Mg6ZnSe3Te4 (R3m)

This crystal was built from Cd6HgSe3Te4 (R3m; itself made from CdTe by substitution) by replacing Cd by Mg, then replacing Hg by Zn.

Structure relaxed by HSE06 in our DFT code. Relaxed separately: r2SCAN (our DFT code) and the machine-learned potential PET-MAD-S 1.6.

Computing times, on virtual CPUs of a shared AMD EPYC server
Method | k-points | One run
HSE06 (our DFT code) | 7×7×7 | 2 min on 16 CPUs
HSE06 (VASP) | 4×4×4 | not given
r2SCAN (our DFT code) | 7×7×7 | 3.1 min on 2 CPUs
r2SCAN-L (VASP) | 7×7×7 | not given
mBJ (VASP) | 7×7×7 | not given
PET-MAD-S 1.6 | n/a | under 1 s on 1 CPU
One run is the wall time to compute the 14-atom cell from scratch, at fixed geometry with those k-points, plus any analysis of its bands, orbitals and charges, which differs between methods. Semilocal runs correct the energies, forces and stresses of HSE06 (VASP) for a coarse k-mesh, and a single run's time leaves them out.

Spin-orbit coupling is left out of the properties listed below, though the crystal holds Te.

data_Mg6ZnSe3Te4
_symmetry_space_group_name_H-M 'R3m'
_symmetry_Int_Tables_number 160
_cell_length_a 4.38
_cell_length_b 4.38
_cell_length_c 75.408
_cell_angle_alpha 90
_cell_angle_beta 90
_cell_angle_gamma 120
loop_
_atom_site_label
_atom_site_fract_x
_atom_site_fract_y
_atom_site_fract_z
Se1 0 0 0.0329
Se2 0 0 0.1794
Se3 0 0 0.3223
Mg1 0 0 0.9987
Mg2 0 0 0.7096
Mg3 0 0 0.4274
Mg4 0 0 0.1452
Mg5 0 0 0.856
Mg6 0 0 0.5739
Te1 0 0 0.7466
Te2 0 0 0.4644
Te3 0 0 0.8931
Te4 0 0 0.611
Zn1 0 0 0.2895

Method | Band gap (eV) | Formation energy (eV/atom) | Volume per atom (Å³) | Bulk modulus (GPa)
HSE06 | 2.57 | −1.113 | 29.83 | n/a
r2SCAN | 2.29 | −1.134 | 29.75 | n/a
PET-MAD-S 1.6 | n/a | −1.154 | 29.72 | 42

In HSE06 the gap is direct; the valence edge is mainly Te p; the conduction edge is mainly Te s, Se s and Mg s. PBEsol in our DFT code disagrees on the band gap, giving 1.61 eV. Local-orbital LDA in the program CP2K has no result, as its relaxation didn't settle in 14 steps. The hybrid DD-r2SCANH in our DFT code has no result, as it needs a permittivity, and no sound one was reached.

At 0 K, PBEsol in our DFT code finds no imaginary vibration at the zone centre.